Crystal record: Ba3SrBi2O9 (P-3m1)

Ba3SrBi2O9 was built from Ba3CaRu2O9 (P-3m1) by replacing Ca by Sr, then replacing Ru by Bi.

We optimised the atoms and lattice with plane-wave PBEsol in VASP, keeping the symmetry. For comparison we relaxed it with the machine-learned potential SevenNet-0 and r2SCAN (VASP).

Computing times, on virtual CPUs of a shared server
Method | k-points | One run
PBEsol (VASP) | 6×6×4 | 2.5 min on 4 CPUs
r2SCAN (VASP) | 6×6×4 | 2.3 min on 16 CPUs
SevenNet-0 | n/a | under 1 s on 1 CPU
One run is the wall time to compute the 15-atom cell from scratch, at fixed geometry with those k-points, plus any analysis of its bands, orbitals and charges, which differs between methods.

A machine-learned potential finds that this structure, once disturbed, distorts and gains at least 19 meV per atom. Spin-orbit coupling is left out of the properties listed below, though the crystal holds Bi.

Band gap (eV): PBEsol gives 0.25, r2SCAN gives 0.60
Formation energy (eV/atom): PBEsol gives −2.073, SevenNet-0 gives −2.013
Volume per atom (Å³): PBEsol gives 16.51, SevenNet-0 gives 17.53, r2SCAN gives 16.69

Local-orbital PBEsol in the program CP2K disagrees on the band gap, giving 0.00 eV.

At 0 K, SevenNet-0 finds it unstable, with imaginary vibration at the zone centre (down to 114i cm⁻¹).

The crystal is trigonal (P-3m1). Its primitive cell in fractional coordinates:
a, b, c = 6.109, 6.109, 7.662 Å; α, β, γ = 90°, 90°, 120°
O 0.829 0.171 0.6913
O 0.829 0.658 0.6913
O 0.342 0.171 0.6913
O 0.658 0.829 0.3087
O 0.171 0.342 0.3087
O 0.171 0.829 0.3087
O 0.5 0 0
O 0 0.5 0
O 0.5 0.5 0
Sr 0 0 0.5
Bi 0.3333 0.6667 0.1667
Bi 0.6667 0.3333 0.8333
Ba 0.6667 0.3333 0.3184
Ba 0.3333 0.6667 0.6816
Ba 0 0 0